Relaxed structures: Ag

Shear strain was applied to pure Ag between [11-20] and [0001]. The strain is the decrease of the right angle between them, in hundredths of a radian. Only the atoms relaxed in the strained cells.

Ag (P63/mmc), relaxed in PBEsol+D3(BJ) (VASP):
{"group": "P6_3/mmc", "cell": {"a": 2.808, "c": 4.66}, "sites": [["Ag", "2c", "1/3", "2/3", 0.25]]}

Ag (P63/mmc), relaxed in mBEEF (VASP):
{"group": "P6_3/mmc", "cell": {"a": 2.896, "c": 4.815}, "sites": [["Ag", "2c", "1/3", "2/3", 0.25]]}

Ag (P63/mmc), +0.75% shear strain between [11-20] and [0001], relaxed in r2SCAN (our DFT code):
{"group": "C2/c", "cell": {"a": 2.886, "b": 4.999, "c": 4.795, "beta": 90.43}, "sites": [["Ag", "4e", 0, 0.3334, 0.75]]}

Ag (P63/mmc), +0.75% shear strain between [11-20] and [0001], relaxed in PBEsol (our DFT code):
{"group": "C2/c", "cell": {"a": 2.851, "b": 4.937, "c": 4.739, "beta": 90.43}, "sites": [["Ag", "4e", 0, 0.3334, 0.75]]}

Ag (P63/mmc), +0.75% shear strain between [11-20] and [0001], relaxed in PBEsol+D3(BJ) (VASP):
{"group": "C2/c", "cell": {"a": 2.808, "b": 4.863, "c": 4.66, "beta": 90.43}, "sites": [["Ag", "4e", 0, 0.3334, 0.75]]}

Ag (P63/mmc), +0.75% shear strain between [11-20] and [0001], relaxed in mBEEF (VASP):
{"group": "C2/c", "cell": {"a": 2.896, "b": 5.017, "c": 4.815, "beta": 90.43}, "sites": [["Ag", "4e", 0, 0.3334, 0.75]]}

Ag (P63/mmc), +0.75% shear strain between [11-20] and [0001], relaxed in HSE06 (our DFT code):
{"group": "C2/c", "cell": {"a": 2.948, "b": 5.106, "c": 4.73, "beta": 90.43}, "sites": [["Ag", "4e", 0, 0.3334, 0.75]]}

Ag (P63/mmc), +0.75% shear strain between [11-20] and [0001], relaxed in LDA (CP2K):
{"group": "C2/c", "cell": {"a": 2.83, "b": 4.902, "c": 4.706, "beta": 90.43}, "sites": [["Ag", "4e", 0, 0.3334, 0.75]]}

Ag (P63/mmc), +1.5% shear strain between [11-20] and [0001], relaxed in r2SCAN (our DFT code):
{"group": "C2/c", "cell": {"a": 2.886, "b": 4.999, "c": 4.795, "beta": 90.86}, "sites": [["Ag", "4e", 0, 0.3336, 0.75]]}

Ag (P63/mmc), +1.5% shear strain between [11-20] and [0001], relaxed in PBEsol (our DFT code):
{"group": "C2/c", "cell": {"a": 2.851, "b": 4.937, "c": 4.739, "beta": 90.86}, "sites": [["Ag", "4e", 0, 0.3335, 0.75]]}

Ag (P63/mmc), +1.5% shear strain between [11-20] and [0001], relaxed in PBEsol+D3(BJ) (VASP):
{"group": "C2/c", "cell": {"a": 2.808, "b": 4.863, "c": 4.66, "beta": 90.86}, "sites": [["Ag", "4e", 0, 0.3334, 0.75]]}

Ag (P63/mmc), +1.5% shear strain between [11-20] and [0001], relaxed in mBEEF (VASP):
{"group": "C2/c", "cell": {"a": 2.896, "b": 5.017, "c": 4.815, "beta": 90.86}, "sites": [["Ag", "4e", 0, 0.3335, 0.75]]}

Ag (P63/mmc), +1.5% shear strain between [11-20] and [0001], relaxed in HSE06 (our DFT code):
{"group": "C2/c", "cell": {"a": 2.948, "b": 5.106, "c": 4.731, "beta": 90.86}, "sites": [["Ag", "4e", 0, 0.3335, 0.75]]}

Ag (P63/mmc), +1.5% shear strain between [11-20] and [0001], relaxed in LDA (CP2K):
{"group": "C2/c", "cell": {"a": 2.83, "b": 4.902, "c": 4.706, "beta": 90.86}, "sites": [["Ag", "4e", 0, 0.3335, 0.75]]}

Ag (P63/mmc), +2.25% shear strain between [11-20] and [0001], relaxed in r2SCAN (our DFT code):
{"group": "C2/c", "cell": {"a": 2.886, "b": 4.999, "c": 4.796, "beta": 91.29}, "sites": [["Ag", "4e", 0, 0.3338, 0.75]]}

Ag (P63/mmc), +2.25% shear strain between [11-20] and [0001], relaxed in PBEsol (our DFT code):
{"group": "C2/c", "cell": {"a": 2.851, "b": 4.937, "c": 4.739, "beta": 91.29}, "sites": [["Ag", "4e", 0, 0.3337, 0.75]]}

Ag (P63/mmc), +2.25% shear strain between [11-20] and [0001], relaxed in PBEsol+D3(BJ) (VASP):
{"group": "C2/c", "cell": {"a": 2.808, "b": 4.863, "c": 4.66, "beta": 91.29}, "sites": [["Ag", "4e", 0, 0.3336, 0.75]]}

Ag (P63/mmc), +2.25% shear strain between [11-20] and [0001], relaxed in mBEEF (VASP):
{"group": "C2/c", "cell": {"a": 2.897, "b": 5.017, "c": 4.815, "beta": 91.29}, "sites": [["Ag", "4e", 0, 0.3337, 0.75]]}

Ag (P63/mmc), +2.25% shear strain between [11-20] and [0001], relaxed in HSE06 (our DFT code):
{"group": "C2/c", "cell": {"a": 2.948, "b": 5.106, "c": 4.731, "beta": 91.29}, "sites": [["Ag", "4e", 0, 0.3337, 0.75]]}

Ag (P63/mmc), +2.25% shear strain between [11-20] and [0001], relaxed in LDA (CP2K):
{"group": "C2/c", "cell": {"a": 2.831, "b": 4.902, "c": 4.706, "beta": 91.29}, "sites": [["Ag", "4e", 0, 0.3336, 0.75]]}
